Relaxed structures: SnGe3Si2N8

One point defect at a time was put into SnGe3Si2N8: N vacancy (site 4 of 8); N interstitial. The perfect cell has 28 atoms. Its lattice was held, and the atoms relaxed.

SnGe3Si2N8 (Pm), relaxed in r2SCAN:
{"group": "Pm", "cell": {"a": 7.979, "b": 3.07, "c": 8.076, "beta": 119.46}, "sites": [["Ge", "1a", 0.188, 0, 0.4161], ["Ge", "1a", 0.2371, 0, 0.8338], ["Ge", "1b", 0.8206, 0.5, 0.5972], ["N", "1a", 0.3311, 0, 0.2909], ["N", "1a", 0.343, 0, 0.6753], ["N", "1a", 0.701, 0, 0.9948], ["N", "1a", 0.97, 0, 0.6767], ["N", "1b", 0.0474, 0.5, 0.3517], ["N", "1b", 0.3108, 0.5, 0.9845], ["N", "1b", 0.6473, 0.5, 0.6868], ["N", "1b", 0.6513, 0.5, 0.3391], ["Si", "1a", 0.5865, 0, 0.7546], ["Si", "1b", 0.4026, 0.5, 0.2334], ["Sn", "1b", 0.7632, 0.5, 0.1651]]}

SnGe3Si2N8 (Pm), relaxed in PBEsol:
{"group": "Pm", "cell": {"a": 7.981, "b": 3.073, "c": 8.082, "beta": 119.39}, "sites": [["Ge", "1a", 0.1855, 0, 0.4167], ["Ge", "1a", 0.2387, 0, 0.8356], ["Ge", "1b", 0.8225, 0.5, 0.5967], ["N", "1a", 0.3299, 0, 0.2919], ["N", "1a", 0.343, 0, 0.6756], ["N", "1a", 0.7046, 0, 0.9928], ["N", "1a", 0.9716, 0, 0.6785], ["N", "1b", 0.0443, 0.5, 0.354], ["N", "1b", 0.3132, 0.5, 0.9865], ["N", "1b", 0.6457, 0.5, 0.683], ["N", "1b", 0.6515, 0.5, 0.3389], ["Si", "1a", 0.5861, 0, 0.7518], ["Si", "1b", 0.4027, 0.5, 0.2355], ["Sn", "1b", 0.7608, 0.5, 0.1624]]}

SnGe3Si2N8 (Pm), relaxed in r2SCAN+D3(BJ)-ATM:
{"group": "Pm", "cell": {"a": 7.956, "b": 3.064, "c": 8.061, "beta": 119.42}, "sites": [["Ge", "1a", 0.8209, 0, 0.5968], ["Ge", "1b", 0.1876, 0.5, 0.4167], ["Ge", "1b", 0.2373, 0.5, 0.8342], ["N", "1a", 0.0468, 0, 0.353], ["N", "1a", 0.3113, 0, 0.9849], ["N", "1a", 0.6466, 0, 0.6855], ["N", "1a", 0.6511, 0, 0.3389], ["N", "1b", 0.3304, 0.5, 0.2909], ["N", "1b", 0.3432, 0.5, 0.6757], ["N", "1b", 0.7029, 0.5, 0.9942], ["N", "1b", 0.9702, 0.5, 0.6772], ["Si", "1a", 0.4023, 0, 0.2337], ["Si", "1b", 0.5866, 0.5, 0.754], ["Sn", "1a", 0.7628, 0, 0.1644]]}

A neutral N vacancy (site 4 of 8) in SnGe3Si2N8 (Pm), 28-atom cell, spin-polarized, relaxed in r2SCAN:
27
Lattice="0 -6.1397 0 8.0931 0 0.0557 -3.9983 3.0698 6.9048" pbc="T T T"
N 5.624 -3.074 0.321
N 5.624 0.004 0.321
Si 5.538 -4.605 1.234
Ge 2.373 -1.535 1.18
Si 5.56 -1.535 1.204
Ge 2.352 -4.605 1.628
N 1.435 -3.036 2.004
N 1.435 -0.034 2.004
N 4.061 -1.535 2.056
N 4.115 -4.605 2.227
N -1.194 -4.605 2.307
N -1.207 -1.535 2.317
Ge -0.248 -3.069 2.803
Ge -0.248 -0.001 2.803
Sn 4.33 -1.535 4.064
Sn 4.395 1.535 4.21
N -0.061 -3.086 4.68
N -0.061 0.016 4.68
N 2.461 -1.535 4.827
N 2.456 1.535 4.808
N -2.822 -3.036 4.952
N -2.822 -0.034 4.952
Ge 1.652 -3.066 5.369
Ge 1.652 -0.004 5.369
Si -1.36 -2.977 5.811
Si -1.36 -0.093 5.811
N -1.251 -1.535 6.729

A neutral N vacancy (site 4 of 8) in SnGe3Si2N8 (Pm), 28-atom cell, spin-polarized, relaxed in PBEsol:
27
Lattice="0 -6.1468 0 8.1058 0 0.058 -4.0025 3.0734 6.9051" pbc="T T T"
N 5.628 -3.075 0.308
N 5.628 0.002 0.308
Si 5.536 -4.61 1.22
Ge 2.371 -1.537 1.203
Si 5.559 -1.537 1.196
Ge 2.354 -4.61 1.647
N 1.429 -3.037 2.005
N 1.429 -0.036 2.005
N 4.063 -1.537 2.061
N 4.124 -4.61 2.233
N -1.212 -4.61 2.307
N -1.226 -1.537 2.321
Ge -0.26 -3.072 2.801
Ge -0.26 -0.001 2.801
Sn 4.359 -1.537 4.071
Sn 4.427 1.537 4.215
N -0.059 -3.093 4.676
N -0.059 0.02 4.676
N 2.469 -1.537 4.799
N 2.466 1.537 4.77
N -2.831 -3.039 4.992
N -2.831 -0.034 4.992
Ge 1.665 -3.07 5.35
Ge 1.665 -0.003 5.35
Si -1.347 -2.987 5.825
Si -1.347 -0.086 5.825
N -1.224 -1.537 6.745

A neutral N vacancy (site 4 of 8) in SnGe3Si2N8 (Pm), 28-atom cell, spin-polarized, relaxed in r2SCAN+D3(BJ)-ATM:
27
Lattice="0 -6.1289 0 8.0792 0 0.0603 -3.9873 3.0645 6.8847" pbc="T T T"
N 5.619 -3.068 0.319
N 5.619 0.004 0.319
Si 5.53 -4.597 1.23
Ge 2.369 -1.532 1.175
Si 5.552 -1.532 1.2
Ge 2.35 -4.597 1.632
N 1.431 -3.029 1.998
N 4.054 -1.532 2.049
N 1.431 -0.035 1.998
N 4.111 -4.597 2.226
N -1.194 -4.597 2.302
N -1.209 -1.532 2.314
Ge -0.248 -3.063 2.795
Ge -0.248 -0.001 2.795
Sn 4.33 -1.532 4.054
Sn 4.395 1.532 4.206
N -0.06 -3.083 4.668
N -0.06 0.018 4.668
N 2.457 -1.532 4.804
N 2.452 1.532 4.785
N -2.819 -3.029 4.952
N -2.819 -0.036 4.952
Ge 1.652 -3.06 5.349
Ge 1.652 -0.005 5.349
Si -1.353 -2.974 5.802
Si -1.353 -0.091 5.802
N -1.236 -1.532 6.717

A neutral N interstitial in SnGe3Si2N8 (Pm), 28-atom cell, spin-polarized, relaxed in r2SCAN:
29
Lattice="0 -6.1397 0 8.0931 0 0.0557 -3.9983 3.0698 6.9048" pbc="T T T"
N 5.251 -2.139 0.127
N 5.721 -5.963 0.43
Si 5.592 -4.513 1.256
Si 5.479 -1.166 1.463
Ge 2.371 -4.507 1.62
Ge 2.363 -1.456 1.67
N 1.403 -2.992 2.055
N 1.433 0.092 2.097
N 4.146 -4.266 2.171
N -1.189 -4.48 2.361
N -1.188 -1.452 2.367
N 4.053 -1.135 2.393
Ge -0.282 0.104 2.821
Ge -0.246 -2.979 2.928
Sn 4.417 1.496 4.134
Sn 4.372 -1.58 4.334
N -0.07 -0.023 4.63
N 2.425 -1.85 4.655
N 2.489 1.361 4.694
N -0.022 -3.128 4.754
N -2.758 -3.128 4.936
N -2.78 -0.004 4.964
Ge 1.675 -0.254 5.052
Ge 1.654 -3.339 5.5
Si -1.34 -3.08 5.849
Si -1.326 0.014 5.825
N -1.319 -1.523 6.706
N -1.342 1.544 6.754
N 1.679 -0.307 6.89

A neutral N interstitial in SnGe3Si2N8 (Pm), 28-atom cell, spin-polarized, relaxed in PBEsol:
29
Lattice="0 -6.1468 0 8.1058 0 0.058 -4.0025 3.0734 6.9051" pbc="T T T"
N 5.333 -2.057 0.078
N 5.722 -5.919 0.435
Si 5.585 -4.46 1.244
Si 5.482 -1.119 1.47
Ge 2.369 -4.51 1.651
Ge 2.363 -1.463 1.688
N 1.379 -2.991 2.038
N 1.416 0.087 2.085
N 4.149 -4.201 2.18
N -1.211 -4.456 2.365
N -1.208 -1.439 2.382
N 4.055 -1.099 2.413
Ge -0.3 0.124 2.816
Ge -0.253 -2.965 2.945
Sn 4.449 1.465 4.125
Sn 4.39 -1.615 4.346
N 2.433 -1.918 4.645
N -0.07 -0.036 4.625
N 2.485 1.32 4.589
N -0.017 -3.149 4.764
N -2.777 -3.167 4.989
Ge 1.69 -0.306 4.998
N -2.793 -0.03 5.005
Ge 1.657 -3.43 5.522
Si -1.313 -0.011 5.84
Si -1.329 -3.102 5.872
N -1.3 -1.542 6.73
N -1.295 1.522 6.773
N 1.665 -0.244 6.858

A neutral N interstitial in SnGe3Si2N8 (Pm), 28-atom cell, spin-polarized, relaxed in r2SCAN+D3(BJ)-ATM:
29
Lattice="0 -6.1289 0 8.0792 0 0.0603 -3.9873 3.0645 6.8847" pbc="T T T"
N 5.252 -2.121 0.119
N 5.715 -5.943 0.43
Si 5.583 -4.494 1.251
Si 5.47 -1.155 1.462
Ge 2.367 -4.498 1.624
Ge 2.36 -1.454 1.673
N 1.396 -2.986 2.046
N 1.426 0.091 2.089
N 4.14 -4.241 2.167
N -1.192 -4.468 2.358
N -1.19 -1.449 2.363
N 4.047 -1.12 2.394
Ge -0.284 0.106 2.812
Ge -0.247 -2.972 2.922
Sn 4.419 1.486 4.123
Sn 4.369 -1.584 4.33
N 2.421 -1.859 4.635
N -0.069 -0.026 4.618
N -0.02 -3.127 4.742
N 2.485 1.352 4.658
N -2.757 -3.13 4.94
Ge 1.677 -0.262 5.027
N -2.778 -0.009 4.966
Ge 1.654 -3.348 5.487
Si -1.333 -3.079 5.84
Si -1.318 0.009 5.815
N -1.306 -1.524 6.694
N -1.325 1.536 6.742
N 1.69 -0.294 6.865
